Relaxed structures: Y2Sb

Films of Y2Sb with (100) faces were cut to different thicknesses. Each has the bulk's composition, and bare surfaces. The in-plane lattice was held at the bulk's, and all atoms relaxed.

Y2Sb (I4/mmm), relaxed in PBEsol:
{"group": "I4/mmm", "cell": {"a": 4.372, "c": 16.845}, "sites": [["Sb", "4e", 0, 0, 0.3614], ["Y", "4c", 0, 0.5, 0], ["Y", "4e", 0, 0, 0.1782]]}

The (100) surface of Y2Sb (I4/mmm), 4.4 Å film, relaxed in r2SCAN:
12
Lattice="17.0249 0 0 0 4.446 0 0 0 15.1865" pbc="T T F"
Y 8.512 0 6.028
Y 0 0 6.379
Y 5.477 2.223 6.501
Y 11.548 2.223 6.501
Sb 2.208 2.223 6.701
Sb 14.817 2.223 6.701
Sb 6.305 0 8.486
Sb 10.72 0 8.486
Y 3.035 0 8.686
Y 13.989 0 8.686
Y 8.512 2.223 8.808
Y 0 2.223 9.159

The (100) surface of Y2Sb (I4/mmm), 4.4 Å film, relaxed in PBEsol:
12
Lattice="16.8452 0 0 0 4.3722 0 0 0 15.1865" pbc="T T F"
Y 8.423 0 6.187
Y 0 0 6.311
Y 5.37 2.186 6.61
Y 11.475 2.186 6.61
Sb 2.167 2.186 6.66
Sb 14.678 2.186 6.66
Sb 6.255 0 8.526
Sb 10.59 0 8.526
Y 3.052 0 8.577
Y 13.793 0 8.577
Y 8.423 2.186 8.875
Y 0 2.186 9

The (100) surface of Y2Sb (I4/mmm), 6.6 Å film, relaxed in r2SCAN:
18
Lattice="17.0249 0 0 0 4.446 0 0 0 17.373" pbc="T T F"
Y 0 0 6.039
Y 8.512 0 6.218
Sb 2.211 2.223 6.446
Sb 14.814 2.223 6.446
Y 5.358 2.223 6.697
Y 11.667 2.223 6.697
Y 2.929 0 8.687
Sb 6.213 0 8.687
Sb 10.812 0 8.687
Y 14.096 0 8.687
Y 0 2.223 8.687
Y 8.512 2.223 8.687
Y 5.358 2.223 10.676
Y 11.667 2.223 10.676
Sb 2.211 2.223 10.927
Sb 14.814 2.223 10.927
Y 8.512 0 11.155
Y 0 0 11.334

The (100) surface of Y2Sb (I4/mmm), 6.6 Å film, relaxed in PBEsol:
18
Lattice="16.8452 0 0 0 4.3722 0 0 0 17.373" pbc="T T F"
Y 0 0 6.062
Y 8.423 0 6.276
Sb 2.197 2.186 6.478
Sb 14.648 2.186 6.478
Y 5.307 2.186 6.714
Y 11.538 2.186 6.714
Y 2.917 0 8.687
Sb 6.156 0 8.687
Sb 10.689 0 8.687
Y 13.928 0 8.687
Y 0 2.186 8.687
Y 8.423 2.186 8.687
Y 5.307 2.186 10.659
Y 11.538 2.186 10.659
Sb 2.197 2.186 10.896
Sb 14.648 2.186 10.896
Y 8.423 0 11.097
Y 0 0 11.312

The (100) surface of Y2Sb (I4/mmm), 8.7 Å film, relaxed in r2SCAN:
24
Lattice="17.0249 0 0 0 4.446 0 0 0 19.5596" pbc="T T F"
Y 8.512 0 6.073
Y 0 0 6.159
Sb 2.218 2.223 6.489
Sb 14.807 2.223 6.489
Y 5.356 2.223 6.573
Y 11.668 2.223 6.573
Y 8.512 2.223 8.491
Sb 6.161 0 8.606
Sb 10.864 0 8.606
Y 2.962 0 8.723
Y 14.062 0 8.723
Y 0 2.223 8.761
Y 8.512 0 10.799
Y 5.55 2.223 10.836
Y 11.475 2.223 10.836
Sb 2.352 2.223 10.954
Sb 14.673 2.223 10.954
Y 0 0 11.068
Y 3.156 0 12.986
Y 13.869 0 12.986
Sb 6.295 0 13.071
Sb 10.73 0 13.071
Y 8.512 2.223 13.401
Y 0 2.223 13.486

The (100) surface of Y2Sb (I4/mmm), 8.7 Å film, relaxed in PBEsol:
24
Lattice="16.8452 0 0 0 4.3722 0 0 0 19.5596" pbc="T T F"
Y 0 0 6.176
Y 8.423 0 6.226
Sb 2.203 2.186 6.521
Sb 14.642 2.186 6.521
Y 5.284 2.186 6.657
Y 11.561 2.186 6.657
Y 8.423 2.186 8.542
Sb 6.11 0 8.64
Sb 10.735 0 8.64
Y 2.949 0 8.725
Y 13.896 0 8.725
Y 0 2.186 8.741
Y 8.423 0 10.818
Y 5.473 2.186 10.835
Y 11.372 2.186 10.835
Sb 2.312 2.186 10.92
Sb 14.533 2.186 10.92
Y 0 0 11.018
Y 3.138 0 12.903
Y 13.707 0 12.903
Sb 6.219 0 13.039
Sb 10.626 0 13.039
Y 0 2.186 13.333
Y 8.423 2.186 13.384
